Relaxed structures: NdAsO4

Films of NdAsO4 with (001) faces were cut to different thicknesses. Each has the bulk's composition, and bare surfaces. The in-plane lattice was held at the bulk's, and all atoms relaxed.

NdAsO4 (I41/a), spin-polarized, relaxed in PBEsol:
{"group": "I4_1/a", "origin": 2, "cell": {"a": 5.102, "c": 11.434}, "sites": [["As", "4b", 0, 0.25, 0.625], ["Nd", "4a", 0, 0.25, 0.125], ["O", "16f", 0.1413, 0.4966, 0.7041]]}

NdAsO4 (I41/a), spin-polarized, relaxed in r2SCAN:
{"group": "I4_1/a", "origin": 2, "cell": {"a": 5.12, "c": 11.557}, "sites": [["As", "4b", 0, 0.25, 0.625], ["Nd", "4a", 0, 0.25, 0.125], ["O", "16f", 0.1364, 0.4949, 0.7034]]}

The (001) surface of NdAsO4 (I41/a), 5.7 Å film, spin-polarized, relaxed in PBEsol:
12
Lattice="5.1016 0 0 0 5.1016 0 0 0 17.6665" pbc="T T F"
O 1.374 0.864 6.511
O 3.728 4.238 6.511
As 2.551 0 7.36
Nd 0 2.551 7.477
O 3.342 1.248 8.284
O 1.759 3.853 8.284
O 0.792 1.248 9.382
O 4.31 3.853 9.382
Nd 2.551 2.551 10.189
As 0 0 10.307
O 3.925 0.864 11.156
O 1.177 4.238 11.156

The (001) surface of NdAsO4 (I41/a), 8.6 Å film, spin-polarized, relaxed in PBEsol:
18
Lattice="5.1016 0 0 0 5.1016 0 0 0 20.525" pbc="T T F"
O 1.383 0.873 6.518
O 3.718 4.228 6.518
As 2.551 0 7.375
Nd 0 2.551 7.461
O 3.347 1.232 8.308
O 1.755 3.869 8.308
O 0.726 1.27 9.373
O 4.376 3.831 9.373
As 0 0 10.262
Nd 2.551 2.551 10.262
O 3.831 0.726 11.152
O 1.27 4.376 11.152
O 1.232 1.755 12.217
O 3.869 3.347 12.217
Nd 2.551 0 13.064
As 0 2.551 13.15
O 4.228 1.383 14.007
O 0.873 3.718 14.007

The (001) surface of NdAsO4 (I41/a), 8.6 Å film, spin-polarized, relaxed in r2SCAN:
18
Lattice="5.1197 0 0 0 5.1197 0 0 0 20.525" pbc="T T F"
O 1.383 0.845 6.495
O 3.736 4.275 6.495
As 2.56 0 7.355
Nd 0 2.56 7.413
O 3.34 1.234 8.273
O 1.779 3.886 8.273
O 0.718 1.258 9.373
O 4.401 3.861 9.373
As 0 0 10.262
Nd 2.56 2.56 10.262
O 3.861 0.718 11.152
O 1.258 4.401 11.152
O 1.234 1.779 12.252
O 3.886 3.34 12.252
Nd 2.56 0 13.112
As 0 2.56 13.17
O 4.275 1.383 14.03
O 0.845 3.736 14.03
